Relaxed structures: W2MoO9

In W2MoO9, every O atom was replaced by S or Se. Each began in the structure of W2MoO9, and the atoms and the lattice relaxed within its symmetry.

W2MoO9 (Cmmm), unstable to distortion according to a learned potential, relaxed in WC (SIESTA):
{"group": "Cmmm", "cell": {"a": 7.399, "b": 12.808, "c": 3.804}, "sites": [["Mo", "2b", 0, 0.5, 0], ["O", "2c", 0, 0.5, 0.5], ["O", "4f", 0.25, 0.25, 0.5], ["O", "4i", 0, 0.2139, 0], ["O", "8p", 0.1779, 0.3927, 0], ["W", "4e", 0.25, 0.25, 0]]}

W2MoS9 (Cmmm), unstable to distortion according to a learned potential, relaxed in WC (SIESTA):
{"group": "Cmmm", "cell": {"a": 9.028, "b": 15.639, "c": 4.634}, "sites": [["Mo", "2b", 0, 0.5, 0], ["S", "2c", 0, 0.5, 0.5], ["S", "4f", 0.25, 0.25, 0.5], ["S", "4i", 0, 0.2116, 0], ["S", "8p", 0.1794, 0.3925, 0], ["W", "4e", 0.25, 0.25, 0]]}

W2MoSe9 (Cmmm), unstable to distortion according to a learned potential, relaxed in WC (SIESTA):
{"group": "Cmmm", "cell": {"a": 9.544, "b": 16.521, "c": 4.89}, "sites": [["Mo", "2b", 0, 0.5, 0], ["Se", "2c", 0, 0.5, 0.5], ["Se", "4f", 0.25, 0.25, 0.5], ["Se", "4i", 0, 0.2091, 0], ["Se", "8p", 0.1817, 0.3932, 0], ["W", "4e", 0.25, 0.25, 0]]}
